Relaxed structures: Sn2SrCaTi4O12

In Sn2SrCaTi4O12, every Ti atom was replaced by Zr, Nb or Hf. Each began in the structure of Sn2SrCaTi4O12, and the atoms and the lattice relaxed within its symmetry.

Sn2SrCaHf4O12 (I4/mmm), held on the lattice of Sn2SrCaTi4O12, relaxed in LDA:
{"group": "I4/mmm", "cell": {"a": 5.452, "c": 15.389}, "sites": [["Ca", "2a", 0, 0, 0], ["Hf", "8g", 0, 0.5, 0.1247], ["O", "4c", 0, 0.5, 0], ["O", "4d", 0, 0.5, 0.25], ["O", "16m", 0.2381, 0.2381, 0.1165], ["Sn", "4e", 0, 0, 0.2264], ["Sr", "2b", 0, 0, 0.5]]}
